Relaxed structures: TiCr2

In TiCr2, one Ti atom in 8 was replaced by V, Nb or Ta. All runs used one cell of 24 atoms, in which the atoms and the lattice relaxed.

TiCr2 (Fd-3m), relaxed in r2SCAN+SOC:
{"group": "Fd-3m", "origin": 2, "cell": {"a": 6.823}, "sites": [["Cr", "16d", 0, 0, 0.5], ["Ti", "8a", 0.125, 0.125, 0.125]]}

V substituting for Ti in TiCr2 (Fd-3m), 1 in 8, relaxed in r2SCAN:
{"group": "P-43m", "cell": {"a": 6.803}, "sites": [["Cr", "4e", 0.3744, 0.3744, 0.6256], ["Cr", "12i", 0.124, 0.124, 0.6264], ["Ti", "3c", 0, 0.5, 0.5], ["Ti", "4e", 0.2495, 0.2495, 0.2495], ["V", "1a", 0, 0, 0]]}

V substituting for Ti in TiCr2 (Fd-3m), 1 in 8, relaxed in PBEsol:
{"group": "P-43m", "cell": {"a": 6.761}, "sites": [["Cr", "4e", 0.3745, 0.3745, 0.6255], ["Cr", "12i", 0.1241, 0.1241, 0.6264], ["Ti", "3c", 0, 0.5, 0.5], ["Ti", "4e", 0.2494, 0.2494, 0.2494], ["V", "1a", 0, 0, 0]]}

V substituting for Ti in TiCr2 (Fd-3m), 1 in 8, relaxed in r2SCAN+SOC:
{"group": "P-43m", "cell": {"a": 6.803}, "sites": [["Cr", "4e", 0.3744, 0.3744, 0.6256], ["Cr", "12i", 0.124, 0.124, 0.6264], ["Ti", "3c", 0, 0.5, 0.5], ["Ti", "4e", 0.2495, 0.2495, 0.2495], ["V", "1a", 0, 0, 0]]}

V substituting for Ti in TiCr2 (Fd-3m), 1 in 8, relaxed in HSE06:
{"group": "P-43m", "cell": {"a": 6.757}, "sites": [["Cr", "4e", 0.3743, 0.3743, 0.6257], ["Cr", "12i", 0.1238, 0.1238, 0.6265], ["Ti", "3c", 0, 0.5, 0.5], ["Ti", "4e", 0.2497, 0.2497, 0.2497], ["V", "1a", 0, 0, 0]]}

V substituting for Ti in TiCr2 (Fd-3m), 1 in 8, relaxed in HISS:
{"group": "P-43m", "cell": {"a": 6.727}, "sites": [["Cr", "4e", 0.3741, 0.3741, 0.6259], ["Cr", "12i", 0.1237, 0.1237, 0.6266], ["Ti", "3c", 0, 0.5, 0.5], ["Ti", "4e", 0.25, 0.25, 0.25], ["V", "1a", 0, 0, 0]]}

Nb substituting for Ti in TiCr2 (Fd-3m), 1 in 8, relaxed in r2SCAN:
{"group": "P-43m", "cell": {"a": 6.835}, "sites": [["Cr", "4e", 0.3751, 0.3751, 0.6249], ["Cr", "12i", 0.1254, 0.1254, 0.624], ["Nb", "1a", 0, 0, 0], ["Ti", "3c", 0, 0.5, 0.5], ["Ti", "4e", 0.2512, 0.2512, 0.2512]]}

Nb substituting for Ti in TiCr2 (Fd-3m), 1 in 8, relaxed in PBEsol:
{"group": "P-43m", "cell": {"a": 6.791}, "sites": [["Cr", "4e", 0.3751, 0.3751, 0.6249], ["Cr", "12i", 0.1255, 0.1255, 0.624], ["Nb", "1a", 0, 0, 0], ["Ti", "3c", 0, 0.5, 0.5], ["Ti", "4e", 0.2511, 0.2511, 0.2511]]}

Nb substituting for Ti in TiCr2 (Fd-3m), 1 in 8, relaxed in r2SCAN+SOC:
{"group": "P-43m", "cell": {"a": 6.835}, "sites": [["Cr", "4e", 0.3751, 0.3751, 0.6249], ["Cr", "12i", 0.1254, 0.1254, 0.624], ["Nb", "1a", 0, 0, 0], ["Ti", "3c", 0, 0.5, 0.5], ["Ti", "4e", 0.2512, 0.2512, 0.2512]]}

Nb substituting for Ti in TiCr2 (Fd-3m), 1 in 8, relaxed in HSE06:
{"group": "P-43m", "cell": {"a": 6.789}, "sites": [["Cr", "4e", 0.3751, 0.3751, 0.6249], ["Cr", "12i", 0.1254, 0.1254, 0.624], ["Nb", "1a", 0, 0, 0], ["Ti", "3c", 0, 0.5, 0.5], ["Ti", "4e", 0.2514, 0.2514, 0.2514]]}

Nb substituting for Ti in TiCr2 (Fd-3m), 1 in 8, relaxed in HISS:
{"group": "P-43m", "cell": {"a": 6.761}, "sites": [["Cr", "4e", 0.3752, 0.3752, 0.6248], ["Cr", "12i", 0.1254, 0.1254, 0.624], ["Nb", "1a", 0, 0, 0], ["Ti", "3c", 0, 0.5, 0.5], ["Ti", "4e", 0.2516, 0.2516, 0.2516]]}

Ta substituting for Ti in TiCr2 (Fd-3m), 1 in 8, relaxed in r2SCAN:
{"group": "P-43m", "cell": {"a": 6.832}, "sites": [["Cr", "4e", 0.375, 0.375, 0.625], ["Cr", "12i", 0.1252, 0.1252, 0.6245], ["Ta", "1a", 0, 0, 0], ["Ti", "3c", 0, 0.5, 0.5], ["Ti", "4e", 0.2511, 0.2511, 0.2511]]}

Ta substituting for Ti in TiCr2 (Fd-3m), 1 in 8, relaxed in PBEsol:
{"group": "P-43m", "cell": {"a": 6.789}, "sites": [["Cr", "4e", 0.375, 0.375, 0.625], ["Cr", "12i", 0.1252, 0.1252, 0.6243], ["Ta", "1a", 0, 0, 0], ["Ti", "3c", 0, 0.5, 0.5], ["Ti", "4e", 0.251, 0.251, 0.251]]}

Ta substituting for Ti in TiCr2 (Fd-3m), 1 in 8, relaxed in r2SCAN+SOC:
{"group": "P-43m", "cell": {"a": 6.832}, "sites": [["Cr", "4e", 0.3749, 0.3749, 0.6251], ["Cr", "12i", 0.1251, 0.1251, 0.6245], ["Ta", "1a", 0, 0, 0], ["Ti", "3c", 0, 0.5, 0.5], ["Ti", "4e", 0.2511, 0.2511, 0.2511]]}

Ta substituting for Ti in TiCr2 (Fd-3m), 1 in 8, relaxed in HSE06:
{"group": "P-43m", "cell": {"a": 6.788}, "sites": [["Cr", "4e", 0.375, 0.375, 0.625], ["Cr", "12i", 0.1252, 0.1252, 0.6243], ["Ta", "1a", 0, 0, 0], ["Ti", "3c", 0, 0.5, 0.5], ["Ti", "4e", 0.2514, 0.2514, 0.2514]]}

Ta substituting for Ti in TiCr2 (Fd-3m), 1 in 8, relaxed in HISS:
{"group": "P-43m", "cell": {"a": 6.76}, "sites": [["Cr", "4e", 0.3751, 0.3751, 0.6249], ["Cr", "12i", 0.1252, 0.1252, 0.6243], ["Ta", "1a", 0, 0, 0], ["Ti", "3c", 0, 0.5, 0.5], ["Ti", "4e", 0.2515, 0.2515, 0.2515]]}
